Relaxed structures: LiCu2Si

In LiCu2Si, every Cu atom was replaced by Ni, Ag or Au. Each began in the structure of LiCu2Si, and the atoms and the lattice relaxed within its symmetry.

LiCu2Si (Fm-3m), relaxed in PBEsol (our DFT code):
{"group": "Fm-3m", "cell": {"a": 5.679}, "sites": [["Cu", "8c", 0.25, 0.25, 0.25], ["Li", "4a", 0, 0, 0], ["Si", "4b", 0, 0, 0.5]]}

LiCu2Si (Fm-3m), relaxed in AM05 (VASP):
{"group": "Fm-3m", "cell": {"a": 5.684}, "sites": [["Cu", "8c", 0.25, 0.25, 0.25], ["Li", "4a", 0, 0, 0], ["Si", "4b", 0, 0, 0.5]]}

LiCu2Si (Fm-3m), relaxed in r2SCAN-L (VASP):
{"group": "Fm-3m", "cell": {"a": 5.728}, "sites": [["Cu", "8c", 0.25, 0.25, 0.25], ["Li", "4a", 0, 0, 0], ["Si", "4b", 0, 0, 0.5]]}

LiCu2Si (Fm-3m), relaxed in HSE12s+SOC (our DFT code):
{"group": "Fm-3m", "cell": {"a": 5.775}, "sites": [["Cu", "8c", 0.25, 0.25, 0.25], ["Li", "4a", 0, 0, 0], ["Si", "4b", 0, 0, 0.5]]}

LiCu2Si (Fm-3m), relaxed in WC (SIESTA):
{"group": "Fm-3m", "cell": {"a": 5.689}, "sites": [["Cu", "8c", 0.25, 0.25, 0.25], ["Li", "4a", 0, 0, 0], ["Si", "4b", 0, 0, 0.5]]}

LiNi2Si (Fm-3m), relaxed in AM05 (VASP):
{"group": "Fm-3m", "cell": {"a": 5.479}, "sites": [["Li", "4a", 0, 0, 0], ["Ni", "8c", 0.25, 0.25, 0.25], ["Si", "4b", 0, 0, 0.5]]}

LiNi2Si (Fm-3m), relaxed in r2SCAN-L (VASP):
{"group": "Fm-3m", "cell": {"a": 5.51}, "sites": [["Li", "4a", 0, 0, 0], ["Ni", "8c", 0.25, 0.25, 0.25], ["Si", "4b", 0, 0, 0.5]]}

LiNi2Si (Fm-3m), relaxed in r2SCAN+rVV10 (VASP):
{"group": "Fm-3m", "cell": {"a": 5.48}, "sites": [["Li", "4a", 0, 0, 0], ["Ni", "8c", 0.25, 0.25, 0.25], ["Si", "4b", 0, 0, 0.5]]}

LiNi2Si (Fm-3m), relaxed in HSE12s+SOC (our DFT code):
{"group": "Fm-3m", "cell": {"a": 5.468}, "sites": [["Li", "4a", 0, 0, 0], ["Ni", "8c", 0.25, 0.25, 0.25], ["Si", "4b", 0, 0, 0.5]]}

LiNi2Si (Fm-3m), relaxed in WC (SIESTA):
{"group": "Fm-3m", "cell": {"a": 5.489}, "sites": [["Li", "4a", 0, 0, 0], ["Ni", "8c", 0.25, 0.25, 0.25], ["Si", "4b", 0, 0, 0.5]]}

LiAg2Si (Fm-3m), relaxed in r2SCAN (our DFT code):
{"group": "Fm-3m", "cell": {"a": 6.234}, "sites": [["Ag", "8c", 0.25, 0.25, 0.25], ["Li", "4a", 0, 0, 0], ["Si", "4b", 0, 0, 0.5]]}

LiAg2Si (Fm-3m), relaxed in AM05 (VASP):
{"group": "Fm-3m", "cell": {"a": 6.171}, "sites": [["Ag", "8c", 0.25, 0.25, 0.25], ["Li", "4a", 0, 0, 0], ["Si", "4b", 0, 0, 0.5]]}

LiAg2Si (Fm-3m), relaxed in r2SCAN-L (VASP):
{"group": "Fm-3m", "cell": {"a": 6.272}, "sites": [["Ag", "8c", 0.25, 0.25, 0.25], ["Li", "4a", 0, 0, 0], ["Si", "4b", 0, 0, 0.5]]}

LiAg2Si (Fm-3m), relaxed in r2SCAN+rVV10 (VASP):
{"group": "Fm-3m", "cell": {"a": 6.205}, "sites": [["Ag", "8c", 0.25, 0.25, 0.25], ["Li", "4a", 0, 0, 0], ["Si", "4b", 0, 0, 0.5]]}

LiAg2Si (Fm-3m), relaxed in HSE06 (our DFT code):
{"group": "Fm-3m", "cell": {"a": 6.259}, "sites": [["Ag", "8c", 0.25, 0.25, 0.25], ["Li", "4a", 0, 0, 0], ["Si", "4b", 0, 0, 0.5]]}

LiAg2Si (Fm-3m), relaxed in HSE12s+SOC (our DFT code):
{"group": "Fm-3m", "cell": {"a": 6.27}, "sites": [["Ag", "8c", 0.25, 0.25, 0.25], ["Li", "4a", 0, 0, 0], ["Si", "4b", 0, 0, 0.5]]}

LiAg2Si (Fm-3m), relaxed in WC (SIESTA):
{"group": "Fm-3m", "cell": {"a": 6.2}, "sites": [["Ag", "8c", 0.25, 0.25, 0.25], ["Li", "4a", 0, 0, 0], ["Si", "4b", 0, 0, 0.5]]}

LiAu2Si (Fm-3m), relaxed in PBEsol (our DFT code):
{"group": "Fm-3m", "cell": {"a": 6.188}, "sites": [["Au", "8c", 0.25, 0.25, 0.25], ["Li", "4a", 0, 0, 0], ["Si", "4b", 0, 0, 0.5]]}

LiAu2Si (Fm-3m), relaxed in AM05 (VASP):
{"group": "Fm-3m", "cell": {"a": 6.176}, "sites": [["Au", "8c", 0.25, 0.25, 0.25], ["Li", "4a", 0, 0, 0], ["Si", "4b", 0, 0, 0.5]]}

LiAu2Si (Fm-3m), relaxed in r2SCAN-L (VASP):
{"group": "Fm-3m", "cell": {"a": 6.292}, "sites": [["Au", "8c", 0.25, 0.25, 0.25], ["Li", "4a", 0, 0, 0], ["Si", "4b", 0, 0, 0.5]]}

LiAu2Si (Fm-3m), relaxed in r2SCAN+rVV10 (VASP):
{"group": "Fm-3m", "cell": {"a": 6.203}, "sites": [["Au", "8c", 0.25, 0.25, 0.25], ["Li", "4a", 0, 0, 0], ["Si", "4b", 0, 0, 0.5]]}

LiAu2Si (Fm-3m), relaxed in HSE06 (our DFT code):
{"group": "Fm-3m", "cell": {"a": 6.225}, "sites": [["Au", "8c", 0.25, 0.25, 0.25], ["Li", "4a", 0, 0, 0], ["Si", "4b", 0, 0, 0.5]]}

LiAu2Si (Fm-3m), relaxed in HSE12s+SOC (our DFT code):
{"group": "Fm-3m", "cell": {"a": 6.206}, "sites": [["Au", "8c", 0.25, 0.25, 0.25], ["Li", "4a", 0, 0, 0], ["Si", "4b", 0, 0, 0.5]]}

LiAu2Si (Fm-3m), relaxed in WC (SIESTA):
{"group": "Fm-3m", "cell": {"a": 6.21}, "sites": [["Au", "8c", 0.25, 0.25, 0.25], ["Li", "4a", 0, 0, 0], ["Si", "4b", 0, 0, 0.5]]}

LiAg2Si (Fm-3m), held on the lattice of LiCu2Si, relaxed in r2SCAN (our DFT code):
{"group": "Fm-3m", "cell": {"a": 5.7}, "sites": [["Ag", "8c", 0.25, 0.25, 0.25], ["Li", "4a", 0, 0, 0], ["Si", "4b", 0, 0, 0.5]]}

LiAg2Si (Fm-3m), held on the lattice of LiCu2Si, relaxed in PBEsol (our DFT code):
{"group": "Fm-3m", "cell": {"a": 5.679}, "sites": [["Ag", "8c", 0.25, 0.25, 0.25], ["Li", "4a", 0, 0, 0], ["Si", "4b", 0, 0, 0.5]]}

LiAg2Si (Fm-3m), held on the lattice of LiCu2Si, relaxed in AM05 (VASP):
{"group": "Fm-3m", "cell": {"a": 5.684}, "sites": [["Ag", "8c", 0.25, 0.25, 0.25], ["Li", "4a", 0, 0, 0], ["Si", "4b", 0, 0, 0.5]]}

LiAg2Si (Fm-3m), held on the lattice of LiCu2Si, relaxed in r2SCAN-L (VASP):
{"group": "Fm-3m", "cell": {"a": 5.728}, "sites": [["Ag", "8c", 0.25, 0.25, 0.25], ["Li", "4a", 0, 0, 0], ["Si", "4b", 0, 0, 0.5]]}

LiAg2Si (Fm-3m), held on the lattice of LiCu2Si, relaxed in r2SCAN+rVV10 (VASP):
{"group": "Fm-3m", "cell": {"a": 5.687}, "sites": [["Ag", "8c", 0.25, 0.25, 0.25], ["Li", "4a", 0, 0, 0], ["Si", "4b", 0, 0, 0.5]]}

LiAg2Si (Fm-3m), held on the lattice of LiCu2Si, relaxed in HSE06 (our DFT code):
{"group": "Fm-3m", "cell": {"a": 5.757}, "sites": [["Ag", "8c", 0.25, 0.25, 0.25], ["Li", "4a", 0, 0, 0], ["Si", "4b", 0, 0, 0.5]]}

LiAg2Si (Fm-3m), held on the lattice of LiCu2Si, relaxed in HSE12s+SOC (our DFT code):
{"group": "Fm-3m", "cell": {"a": 5.775}, "sites": [["Ag", "8c", 0.25, 0.25, 0.25], ["Li", "4a", 0, 0, 0], ["Si", "4b", 0, 0, 0.5]]}

LiAg2Si (Fm-3m), held on the lattice of LiCu2Si, relaxed in WC (SIESTA):
{"group": "Fm-3m", "cell": {"a": 5.688}, "sites": [["Ag", "8c", 0.25, 0.25, 0.25], ["Li", "4a", 0, 0, 0], ["Si", "4b", 0, 0, 0.5]]}
